Relaxed structures: Cd2SSe

In Cd2SSe, every Cd atom was replaced by Mg, Zn or Hg. Each began in the structure of Cd2SSe, and the atoms and the lattice relaxed within its symmetry.

Cd2SSe (Pmmn), relaxed in PBEsol (VASP):
{"group": "Pmmn", "origin": 2, "cell": {"a": 3.894, "b": 5.533, "c": 7.817}, "sites": [["Cd", "2a", 0.25, 0.25, 0.1165], ["Cd", "2a", 0.25, 0.25, 0.6367], ["S", "2b", 0.25, 0.75, 0.1208], ["Se", "2b", 0.25, 0.75, 0.6265]]}

Mg2SSe (Pmmn), relaxed in r2SCAN (VASP):
{"group": "Pmmn", "origin": 2, "cell": {"a": 3.763, "b": 5.338, "c": 7.543}, "sites": [["Mg", "2a", 0.25, 0.25, 0.1155], ["Mg", "2a", 0.25, 0.25, 0.6363], ["S", "2b", 0.25, 0.75, 0.1214], ["Se", "2b", 0.25, 0.75, 0.6274]]}

Zn2SSe (Pmmn), unstable to distortion according to a learned potential, relaxed in r2SCAN (VASP):
{"group": "Pmmn", "origin": 2, "cell": {"a": 3.653, "b": 5.21, "c": 7.357}, "sites": [["S", "2b", 0.25, 0.75, 0.1203], ["Se", "2b", 0.25, 0.75, 0.6281], ["Zn", "2a", 0.25, 0.25, 0.113], ["Zn", "2a", 0.25, 0.25, 0.6381]]}

Zn2SSe (Pmmn), unstable to distortion according to a learned potential, relaxed in PBEsol (VASP):
{"group": "Pmmn", "origin": 2, "cell": {"a": 3.617, "b": 5.167, "c": 7.314}, "sites": [["S", "2b", 0.25, 0.75, 0.119], ["Se", "2b", 0.25, 0.75, 0.6263], ["Zn", "2a", 0.25, 0.25, 0.1142], ["Zn", "2a", 0.25, 0.25, 0.6416]]}

Hg2SSe (Pmmn), unstable to distortion according to a learned potential, relaxed in PBEsol (VASP):
{"group": "Pmmn", "origin": 2, "cell": {"a": 3.92, "b": 5.621, "c": 7.867}, "sites": [["Hg", "2a", 0.25, 0.25, 0.1162], ["Hg", "2a", 0.25, 0.25, 0.6351], ["S", "2b", 0.25, 0.75, 0.1202], ["Se", "2b", 0.25, 0.75, 0.6282]]}

Hg2SSe (Pmmn), held on the lattice of Cd2SSe, relaxed in r2SCAN (VASP):
{"group": "Pmmn", "origin": 2, "cell": {"a": 3.938, "b": 5.585, "c": 7.89}, "sites": [["Hg", "2a", 0.25, 0.25, 0.1164], ["Hg", "2a", 0.25, 0.25, 0.6351], ["S", "2b", 0.25, 0.75, 0.1203], ["Se", "2b", 0.25, 0.75, 0.6281]]}

Hg2SSe (Pmmn), held on the lattice of Cd2SSe, relaxed in PBEsol (VASP):
{"group": "Pmmn", "origin": 2, "cell": {"a": 3.894, "b": 5.533, "c": 7.817}, "sites": [["Hg", "2a", 0.25, 0.25, 0.1167], ["Hg", "2a", 0.25, 0.25, 0.6353], ["S", "2b", 0.25, 0.75, 0.1202], ["Se", "2b", 0.25, 0.75, 0.6276]]}
